Relaxed structures: NiAl3

In NiAl3, one Al atom in 24 (3-fold site) was replaced by Fe or As. All runs used one cell of 32 atoms, in which the atoms and the lattice relaxed.

Fe substituting for Al (3-fold site) in NiAl3 (Pnma), 1 in 24, spin-polarized, relaxed in r2SCAN:
32
Lattice="-6.5964 -0.0204 -4.717 6.6184 0.041 -4.7471 -0.0234 -7.2691 -4.7163" pbc="T T T"
Al -0.052 -5.286 -11.372
Fe 1.181 -3.214 -10.109
Al 3.128 -5.278 -9.917
Al -3.368 -5.412 -9.82
Ni -0.869 -1.776 -9.737
Ni 0.823 -5.499 -9.139
Al -1.065 -4.032 -8.86
Al -1.141 -6.884 -8.806
Al 5.49 -6.795 -8.815
Al 2.126 -4.008 -7.764
Al -4.445 -6.865 -7.692
Al 2.187 -6.811 -7.704
Al -4.465 -4.06 -7.602
Al 0.108 -1.832 -7.522
Ni -2.432 -5.457 -7.368
Ni 4.16 -5.412 -7.361
Ni -4.124 -1.777 -6.85
Ni 2.454 -1.789 -6.819
Al -0.074 -5.47 -6.681
Al -2.159 -3.197 -6.516
Al 4.417 -3.186 -6.5
Al -2.144 -0.406 -6.468
Al 4.434 -0.377 -6.483
Al 1.136 -3.214 -5.332
Al -5.47 -0.474 -5.343
Al 1.117 -0.422 -5.342
Ni -0.866 -1.838 -4.978
Ni 0.857 -5.453 -4.451
Al -3.288 -1.922 -4.362
Al 3.39 -1.832 -4.332
Al -1.159 -4.081 -4.14
Al 0.09 -1.919 -2.707

Fe substituting for Al (3-fold site) in NiAl3 (Pnma), 1 in 24, spin-polarized, relaxed in PBEsol:
32
Lattice="-6.5774 -0.0155 -4.7003 6.6154 0.0454 -4.7529 -0.0151 -7.2664 -4.7036" pbc="T T T"
Al -0.023 -5.224 -11.322
Fe 1.205 -3.185 -10.058
Al 3.119 -5.231 -9.921
Al -3.335 -5.399 -9.795
Ni -0.876 -1.754 -9.749
Ni 0.838 -5.517 -9.109
Al -1.006 -4.01 -8.865
Al -1.125 -6.892 -8.779
Al 5.499 -6.787 -8.803
Al 2.093 -3.988 -7.776
Al -4.431 -6.856 -7.662
Al 2.204 -6.815 -7.687
Al 0.135 -1.833 -7.559
Al -4.455 -4.034 -7.538
Ni -2.411 -5.445 -7.364
Ni 4.163 -5.399 -7.362
Ni -4.076 -1.764 -6.83
Ni 2.447 -1.781 -6.817
Al -0.059 -5.483 -6.655
Al -2.102 -3.191 -6.533
Al 4.394 -3.182 -6.509
Al -2.104 -0.391 -6.459
Al 4.427 -0.361 -6.492
Al 1.145 -3.216 -5.318
Al -5.445 -0.497 -5.319
Al 1.108 -0.42 -5.347
Ni -0.867 -1.846 -4.951
Ni 0.872 -5.456 -4.432
Al -3.302 -1.962 -4.37
Al 3.386 -1.823 -4.33
Al -1.152 -4.088 -4.135
Al 0.104 -1.954 -2.663

Fe substituting for Al (3-fold site) in NiAl3 (Pnma), 1 in 24, spin-polarized, relaxed in HSE06:
32
Lattice="-6.5921 -0.0061 -4.7546 6.6112 0.0297 -4.7809 -0.0107 -7.2811 -4.7495" pbc="T T T"
Al -0.046 -5.34 -11.452
Fe 1.178 -3.234 -10.205
Al 3.134 -5.316 -9.996
Al -3.357 -5.434 -9.905
Ni -0.875 -1.769 -9.793
Ni 0.829 -5.504 -9.209
Al -1.139 -6.893 -8.865
Al 5.489 -6.815 -8.87
Al -1.077 -4.037 -8.902
Al -4.436 -6.872 -7.76
Al 2.194 -6.826 -7.77
Al 2.148 -4.025 -7.82
Al -4.445 -4.055 -7.699
Al 0.097 -1.816 -7.573
Ni -2.426 -5.463 -7.41
Ni 4.174 -5.427 -7.399
Ni -4.121 -1.766 -6.909
Ni 2.456 -1.8 -6.875
Al -0.063 -5.48 -6.729
Al -2.161 -3.2 -6.539
Al 4.428 -3.2 -6.523
Al -2.14 -0.396 -6.506
Al 4.433 -0.384 -6.525
Al 1.139 -3.224 -5.393
Al -5.463 -0.451 -5.4
Al 1.126 -0.42 -5.388
Ni -0.857 -1.836 -5.013
Ni 0.864 -5.462 -4.497
Al -3.269 -1.882 -4.379
Al 3.381 -1.818 -4.356
Al -1.155 -4.078 -4.15
Al 0.091 -1.896 -2.751

Fe substituting for Al (3-fold site) in NiAl3 (Pnma), 1 in 24, spin-polarized, relaxed in HISS:
32
Lattice="-6.5837 -0.0049 -4.7319 6.6026 0.0298 -4.7579 -0.0103 -7.2426 -4.7256" pbc="T T T"
Al -0.06 -5.321 -11.393
Fe 1.187 -3.219 -10.154
Al -3.362 -5.4 -9.86
Al 3.128 -5.295 -9.941
Ni -0.882 -1.753 -9.745
Ni 0.827 -5.478 -9.166
Al -1.076 -4.018 -8.865
Al -1.138 -6.848 -8.821
Al 5.486 -6.776 -8.829
Al 2.146 -4.011 -7.775
Al -4.43 -6.83 -7.722
Al 2.191 -6.786 -7.729
Al -4.434 -4.035 -7.654
Al 0.106 -1.805 -7.546
Ni -2.424 -5.433 -7.366
Ni 4.167 -5.397 -7.362
Ni -4.11 -1.75 -6.884
Ni 2.449 -1.79 -6.848
Al -0.073 -5.449 -6.692
Al -2.155 -3.175 -6.512
Al 4.419 -3.175 -6.497
Al -2.139 -0.395 -6.475
Al 4.422 -0.385 -6.493
Al 1.135 -3.197 -5.361
Al -5.457 -0.454 -5.373
Al 1.118 -0.421 -5.365
Ni -0.857 -1.825 -4.98
Ni 0.864 -5.431 -4.478
Al -3.249 -1.864 -4.354
Al 3.386 -1.81 -4.334
Al -1.151 -4.062 -4.134
Al 0.103 -1.893 -2.736

As substituting for Al (3-fold site) in NiAl3 (Pnma), 1 in 24, relaxed in r2SCAN:
32
Lattice="-6.5506 0.0081 -4.7658 6.5546 0.003 -4.7711 0.0049 -7.3532 -4.7603" pbc="T T T"
Al -0.073 -5.549 -11.53
As 1.156 -3.321 -10.232
Al 3.285 -5.614 -9.912
Al -3.339 -5.529 -9.944
Ni -0.769 -1.884 -9.841
Ni 0.856 -5.519 -9.269
Al 5.462 -6.979 -8.882
Al -1.124 -6.916 -8.883
Al -1.154 -4.096 -8.873
Al -4.41 -6.935 -7.772
Al 2.149 -6.938 -7.795
Al -4.339 -4.082 -7.815
Al 2.137 -4.059 -7.804
Al 0.033 -1.811 -7.512
Ni -2.435 -5.524 -7.396
Ni 4.116 -5.501 -7.443
Ni -4.107 -1.832 -6.886
Ni 2.415 -1.835 -6.872
Al -0.053 -5.489 -6.737
Al -2.113 -3.271 -6.497
Al 4.355 -3.267 -6.499
Al -2.166 -0.387 -6.497
Al 4.413 -0.426 -6.511
Al 1.112 -3.243 -5.386
Al 1.116 -0.401 -5.407
Al -5.412 -0.333 -5.431
Ni -0.869 -1.816 -5.032
Ni 0.845 -5.479 -4.461
Al 3.359 -1.818 -4.371
Al -3.23 -1.785 -4.346
Al -1.123 -4.064 -4.103
Al 0.052 -1.772 -2.814

As substituting for Al (3-fold site) in NiAl3 (Pnma), 1 in 24, relaxed in PBEsol:
32
Lattice="-6.5423 0.0015 -4.775 6.5501 0.0144 -4.7856 -0.0032 -7.353 -4.7684" pbc="T T T"
Al -0.078 -5.524 -11.545
As 1.161 -3.307 -10.243
Al -3.341 -5.522 -9.97
Al 3.264 -5.578 -9.946
Ni -0.775 -1.872 -9.863
Ni 0.845 -5.52 -9.282
Al 5.446 -6.964 -8.903
Al -1.132 -6.924 -8.898
Al -1.152 -4.093 -8.892
Al -4.414 -6.942 -7.788
Al 2.139 -6.938 -7.817
Al -4.351 -4.082 -7.822
Al 2.126 -4.053 -7.818
Ni 4.104 -5.495 -7.466
Al 0.042 -1.819 -7.545
Ni -2.439 -5.525 -7.417
Ni -4.097 -1.828 -6.902
Ni 2.418 -1.83 -6.885
Al -0.06 -5.492 -6.744
Al -2.115 -3.273 -6.513
Al 4.363 -3.266 -6.515
Al -2.155 -0.383 -6.514
Al 4.412 -0.411 -6.526
Al 1.115 -3.245 -5.4
Al 1.118 -0.396 -5.425
Al -5.402 -0.344 -5.444
Ni -0.863 -1.816 -5.053
Ni 0.838 -5.481 -4.467
Al -3.225 -1.803 -4.352
Al 3.356 -1.819 -4.376
Al -1.128 -4.06 -4.11
Al 0.054 -1.79 -2.824

As substituting for Al (3-fold site) in NiAl3 (Pnma), 1 in 24, relaxed in HSE06:
32
Lattice="-6.5372 0.0004 -4.7768 6.5443 0.0083 -4.7865 -0.0008 -7.3719 -4.7753" pbc="T T T"
Al -0.071 -5.548 -11.552
As 1.168 -3.326 -10.256
Al 3.279 -5.607 -9.956
Al -3.327 -5.543 -9.978
Ni -0.765 -1.893 -9.871
Ni 0.853 -5.536 -9.296
Al 5.448 -6.994 -8.902
Al -1.128 -6.94 -8.903
Al -1.147 -4.106 -8.891
Al -4.41 -6.961 -7.801
Al 2.14 -6.961 -7.834
Al -4.341 -4.098 -7.83
Al 2.124 -4.065 -7.83
Ni 4.104 -5.513 -7.472
Al 0.033 -1.825 -7.548
Ni -2.433 -5.541 -7.421
Ni -4.101 -1.84 -6.909
Ni 2.41 -1.841 -6.888
Al -0.05 -5.506 -6.748
Al -2.109 -3.285 -6.511
Al 4.353 -3.282 -6.511
Al -2.158 -0.387 -6.508
Al 4.408 -0.418 -6.52
Al -5.397 -0.337 -5.453
Al 1.109 -3.255 -5.406
Al 1.113 -0.399 -5.434
Ni -0.871 -1.822 -5.05
Ni 0.842 -5.491 -4.473
Al 3.345 -1.831 -4.378
Al -3.232 -1.802 -4.349
Al -1.127 -4.068 -4.107
Al 0.04 -1.79 -2.827

As substituting for Al (3-fold site) in NiAl3 (Pnma), 1 in 24, relaxed in HISS:
32
Lattice="-6.5149 -0.0004 -4.757 6.5189 0.0036 -4.7624 -0.0001 -7.3416 -4.7576" pbc="T T T"
Al -0.078 -5.533 -11.501
As 1.164 -3.317 -10.21
Al 3.266 -5.596 -9.916
Al -3.321 -5.522 -9.94
Ni -0.759 -1.896 -9.829
Ni 0.852 -5.512 -9.264
Al 5.428 -6.97 -8.864
Al -1.123 -6.908 -8.87
Al -1.144 -4.094 -8.854
Al -4.393 -6.931 -7.772
Al 2.131 -6.931 -7.8
Al -4.326 -4.087 -7.794
Al 2.115 -4.053 -7.798
Al 0.035 -1.819 -7.515
Ni -2.424 -5.519 -7.391
Ni 4.087 -5.493 -7.439
Ni -4.093 -1.839 -6.878
Ni 2.399 -1.836 -6.858
Al -0.055 -5.483 -6.714
Al -2.101 -3.27 -6.484
Al 4.331 -3.269 -6.483
Al -2.155 -0.392 -6.478
Al 4.39 -0.424 -6.489
Al 1.104 -3.241 -5.381
Al 1.108 -0.402 -5.408
Al -5.381 -0.339 -5.428
Ni -0.871 -1.816 -5.025
Ni 0.839 -5.469 -4.456
Al 3.337 -1.829 -4.355
Al -3.218 -1.792 -4.327
Al -1.123 -4.055 -4.092
Al 0.042 -1.78 -2.819
